Relaxed structures: TaMoCo6

Hydrostatic pressure was applied to TaMoCo6. The atoms and the lattice relaxed at each pressure.

TaMoCo6 (P4/mmm), relaxed in r2SCAN (VASP):
{"group": "P4/mmm", "cell": {"a": 5.061, "c": 3.575}, "sites": [["Co", "2f", 0, 0.5, 0], ["Co", "4k", 0.2448, 0.2448, 0.5], ["Mo", "1a", 0, 0, 0], ["Ta", "1c", 0.5, 0.5, 0]]}

TaMoCo6 (P4/mmm), at 2.5 GPa, relaxed in PBEsol (GPAW):
{"group": "P4/mmm", "cell": {"a": 5.038, "c": 3.559}, "sites": [["Co", "2f", 0, 0.5, 0], ["Co", "4k", 0.2448, 0.2448, 0.5], ["Mo", "1a", 0, 0, 0], ["Ta", "1c", 0.5, 0.5, 0]]}

TaMoCo6 (P4/mmm), at 5 GPa, relaxed in PBEsol (GPAW):
{"group": "P4/mmm", "cell": {"a": 5.024, "c": 3.549}, "sites": [["Co", "2f", 0, 0.5, 0], ["Co", "4k", 0.2449, 0.2449, 0.5], ["Mo", "1a", 0, 0, 0], ["Ta", "1c", 0.5, 0.5, 0]]}

TaMoCo6 (P4/mmm), at 7.5 GPa, relaxed in PBEsol (GPAW):
{"group": "P4/mmm", "cell": {"a": 5.011, "c": 3.539}, "sites": [["Co", "2f", 0, 0.5, 0], ["Co", "4k", 0.245, 0.245, 0.5], ["Mo", "1a", 0, 0, 0], ["Ta", "1c", 0.5, 0.5, 0]]}

TaMoCo6 (P4/mmm), at 10 GPa, relaxed in PBEsol (GPAW):
{"group": "P4/mmm", "cell": {"a": 4.998, "c": 3.53}, "sites": [["Co", "2f", 0, 0.5, 0], ["Co", "4k", 0.2451, 0.2451, 0.5], ["Mo", "1a", 0, 0, 0], ["Ta", "1c", 0.5, 0.5, 0]]}

TaMoCo6 (P4/mmm), at 10 GPa, relaxed in r2SCAN (VASP):
{"group": "P4/mmm", "cell": {"a": 5.005, "c": 3.535}, "sites": [["Co", "2f", 0, 0.5, 0], ["Co", "4k", 0.2451, 0.2451, 0.5], ["Mo", "1a", 0, 0, 0], ["Ta", "1c", 0.5, 0.5, 0]]}
